Relaxed structures: Al2CS

The amount of P in Al2CS was varied, by putting it in place of one S atom in cells of 28 and 16 atoms. In each cell the atoms and the lattice relaxed.

P substituting for S in Al2CS (R3m), 14.3% P, relaxed in PBEsol (GPAW):
{"group": "R3", "cell": {"a": 9.007, "c": 18.92}, "sites": [["Al", "3a", 0, 0, 0.44], ["Al", "3a", 0, 0, 0.58], ["Al", "9b", 0.0477, 0.235, 0.1059], ["Al", "9b", 0.0479, 0.2392, 0.2459], ["Al", "9b", 0.141, 0.7132, 0.4399], ["Al", "9b", 0.1431, 0.7142, 0.5802], ["C", "3a", 0, 0, 0.9412], ["C", "9b", 0.0477, 0.238, 0.6096], ["C", "9b", 0.1434, 0.7144, 0.9421], ["P", "3a", 0, 0, 0.0366], ["S", "9b", 0.0455, 0.2363, 0.7056], ["S", "9b", 0.1435, 0.713, 0.0382]]}

P substituting for S in Al2CS (R3m), 25% P, relaxed in PBEsol (GPAW):
{"group": "R3m", "cell": {"a": 6.804, "c": 18.959}, "sites": [["Al", "3a", 0, 0, 0.4393], ["Al", "3a", 0, 0, 0.5798], ["Al", "9b", 0.0002, 0.5001, 0.5794], ["Al", "9b", 0.1689, 0.3377, 0.7731], ["C", "3a", 0, 0, 0.9428], ["C", "9b", 0.1669, 0.3339, 0.2762], ["P", "3a", 0, 0, 0.0367], ["S", "9b", 0.1671, 0.3342, 0.3718]]}
